Computed properties of W2MoSi6 (I4/mmm)

The starting structure is that of WSi2 (I4/mmm), with 1/3 of the W replaced by Mo in one ordered arrangement.

How was it computed?
VASP relaxed the cell in PBEsol, with PBE PAW potentials (Si, Mo_sv, W_sv), a 450 eV cutoff, Gaussian smearing of 0.1 eV. A copy was also relaxed with the machine-learned potential PET-OMat-S.

Computing times, on virtual CPUs of a shared Intel Xeon server
Method | k-points | One run
PBEsol (VASP) | 9×9×9 | 2.5 min on 1 CPU
r2SCAN (VASP) | 9×9×9 | 1.9 min on 4 CPUs
PET-OMat-S | n/a | under 1 s on 1 CPU
One run is the wall time to compute the 9-atom cell from scratch, at fixed geometry with those k-points, plus any analysis of its bands, orbitals and charges, which differs between methods.

The density of states is a broadened average over interpolated bands, and can be 20% or more from the value at the Fermi level itself.

Where are the atoms?
The crystal is tetragonal (I4/mmm). Its primitive cell in POSCAR format:
W2MoSi6
1.0
0 -3.2013 0
-3.2013 0 0
1.6006 -1.6006 -11.7257
Si Mo W
6 1 2
Direct
0.1114 0.8886 0.7772
0.2217 0.7783 0.5565
0.7783 0.2217 0.4435
0.8886 0.1114 0.2228
0.4452 0.5548 0.1096
0.5548 0.4452 0.8904
0 0 0
0.6667 0.3333 0.6667
0.3333 0.6667 0.3333

What does the calculation predict?
Property | PBEsol | PET-OMat-S
Formation energy (eV/atom) | −0.500 | −0.383
Volume per atom (Å³) | 13.35 | 13.64
Bulk modulus (GPa) | 228 | 211
Density of states at E_F (states/eV per atom) | 0.09 | n/a
Shear modulus (GPa) | 197 | 161
Debye temperature from elasticity (K) | 655 | 597
Highest phonon at Γ (cm⁻¹) | 448 | 431

It has no band gap in PBEsol, and the states at the Fermi level are mainly W d and Mo d.

What is known of its stability?
At 0 K, PBEsol finds no imaginary vibration at the zone centre.